Ca3MgCuAg (I4/mmm)

Ca3MgCuAg was modelled from Ca3MgAg2 (P4/mmm) by replacing 50% of the Ag by Cu in an ordered pattern.

The DFT code relaxed the cell in r2SCAN, with the DFT code's soft PAW datasets, plane waves to 500 eV, Gaussian smearing of 0.1 eV. A copy was also relaxed with the hybrid HSE06, PBEsol and the machine-learned potential PET-OMat-S.

Computing times, on virtual CPUs of a shared AMD EPYC server
Method | k-points | One run
r2SCAN | 6×6×6 | 96 s on 1 CPU
PBEsol | 6×6×6 | 56 s on 1 CPU
r2SCAN+SOC | 6×6×6 | 99 s on 4 CPUs
HSE06 | 6×6×6 | 56 s on 16 CPUs
PET-OMat-S | n/a | under 1 s on 1 CPU
One run is the wall time to compute the 12-atom cell from scratch, at fixed geometry with those k-points, plus any analysis of its bands, orbitals and charges, which differs between methods.

HSE06 tends to make a metal's bands too wide and its moments too large, so a GGA is often nearer to measurement. The density of states is a broadened average over interpolated bands, and can be 20% or more from the value at the Fermi level itself.

The crystal is tetragonal (I4/mmm). Its primitive cell in POSCAR format:
Ca3MgCuAg
1.0
-3.6027 3.6027 0
-3.6027 -3.6027 0
3.6027 0 12.0969
Mg Ca Cu Ag
2 6 2 2
Direct
0.25 0.75 0.5
0.75 0.25 0.5
0 0 0
0.5 0.5 0
0.1502 0.1502 0.3005
0.6502 0.6502 0.3005
0.3498 0.3498 0.6995
0.8498 0.8498 0.6995
0.0766 0.5766 0.1532
0.4234 0.9234 0.8468
0.5761 0.0761 0.1523
0.9239 0.4239 0.8477

Property | r2SCAN | HSE06 | PBEsol | PET-OMat-S
Formation energy (eV/atom) | −0.103 | −0.103 | −0.112 | −0.135
Volume per atom (Å³) | 26.17 | 27.34 | 25.27 | 26.51
Bulk modulus (GPa) | n/a | 30 | 34 | 31
Density of states within 0.4 eV of E_F (states/eV per atom) | 0.69 | 0.61 | 0.73 | n/a
Shear modulus (GPa) | n/a | 14 | 16 | 14
Debye temperature from elasticity (K) | n/a | 227 | 245 | 233

It has no band gap in r2SCAN. It has none in HSE06 either.

At 0 K, r2SCAN finds no imaginary vibration at the zone centre. Its r2SCAN energy of mixing from Ca3MgAg2 and Ca3MgCu2 in the P4/mmm structure is +7 meV/atom.